Crystal record: VNiAu (Imm2)

VNiAu was derived from VNiAg (Imm2; itself made from VNi2 by substitution) by replacing Ag by Au.

Structure relaxed by PBEsol in the program VASP. Relaxed separately: PBE (our DFT code).

Computing times, on virtual CPUs of a shared Intel Xeon (Granite Rapids) server
Method | k-points | One run
PBEsol (VASP) | 13×13×13 | not given
PBE (our DFT code) | 13×13×13 | 57 s on 1 CPU
rSCAN (VASP) | 13×13×13 | not given
One run is the wall time to compute the 3-atom cell from scratch, at fixed geometry with those k-points, plus any analysis of its bands, orbitals and charges, which differs between methods.

The cell's proportions changed by 80% as it relaxed. The density of states is a broadened average over interpolated bands, and can be 20% or more from the value at the Fermi level itself. The properties listed below are for a state with no moment on Ni. The Fermi velocity is from interpolated bands, which at times puts it 10 to 20% too low.

{"space_group": "Imm2 (No. 44)", "abc_angstrom": [2.724, 3.61, 8.088], "angles": [90, 90, 90], "sites": [["V", "2a", 0, 0, 0.0101], ["Ni", "2a", 0, 0, 0.6577], ["Au", "2a", 0, 0, 0.3322]]}

Property | Method and value
Formation energy (eV/atom) | PBEsol gives −0.120, PBE gives −0.091
Volume per atom (Å³) | PBEsol gives 13.25, PBE gives 13.85
Density of states at E_F (states/eV per atom) | PBEsol gives 0.74, PBE gives 0.79
Mean Fermi velocity (10⁵ m/s) | PBEsol gives 3.2, PBE gives 3.0

It has no band gap in PBEsol, and the states at the Fermi level are mainly V d and Ni d. The machine-learned potential PET-OMat-S has no result, as it relaxes the crystal to another structure.